Computed properties of BaHg2Si2Se7 (Pc)

The starting structure is that of BaGa4Se7 (Pc), with Ga replaced by equal parts of Hg and Si in one ordered arrangement.

GPAW relaxed the cell in PBEsol, with GPAW's PBE PAW data sets, plane waves to 500 eV, Gaussian smearing of 0.02 eV. That geometry also served for the hybrid HSE06@PBE (GPAW). A copy was also relaxed with the machine-learned potential PET-MAD-S 1.6.

Computing times, on virtual CPUs of a shared server
Method | k-points | One run
PBEsol (GPAW) | 4×3×2 | 5.5 min on 8 CPUs
HSE06@PBE (GPAW) | 2×2×1 | 3.3 min on 6 CPUs
PET-MAD-S 1.6 | n/a | under 1 s on 1 CPU
One run is the wall time to compute the 24-atom cell from scratch, at fixed geometry with those k-points, plus any analysis of its bands, orbitals and charges, which differs between methods.

Spin-orbit coupling is left out of the properties listed below, though the crystal holds Hg.

data_BaHg2Si2Se7
_symmetry_space_group_name_H-M 'Pc'
_symmetry_Int_Tables_number 7
_cell_length_a 7.106
_cell_length_b 7.561
_cell_length_c 14.446
_cell_angle_alpha 90
_cell_angle_beta 117.04
_cell_angle_gamma 90
loop_
_atom_site_label
_atom_site_fract_x
_atom_site_fract_y
_atom_site_fract_z
Si1 0.9745 0.2257 0.7476
Si2 0.4959 0.2022 0.789
Se1 0.1434 0.6883 0.4151
Se2 0.0579 0.2871 0.4735
Se3 0.6382 0.1536 0.9624
Se4 0.6678 0.0562 0.7039
Se5 0.8844 0.5335 0.1425
Se6 0.4159 0.5124 0.2394
Se7 0.1901 0.0216 0.7167
Ba1 0.4877 0.2727 0.4485
Hg1 0.0034 0.0402 0.975
Hg2 0.8089 0.4086 0.2944

Band gap (eV): PBEsol gives 1.03, HSE06@PBE gives 1.85
Formation energy (eV/atom): PBEsol gives −0.579, PET-MAD-S 1.6 gives −0.708
Volume per atom (Å³): PBEsol gives 28.81, PET-MAD-S 1.6 gives 30.69
Bulk modulus (GPa): PET-MAD-S 1.6 gives 12

In PBEsol the gap is direct; the valence edge is mainly Se p; the conduction edge is mainly Si s, Se p and Se s.

At 0 K, PET-MAD-S 1.6 finds no imaginary vibration at the zone centre.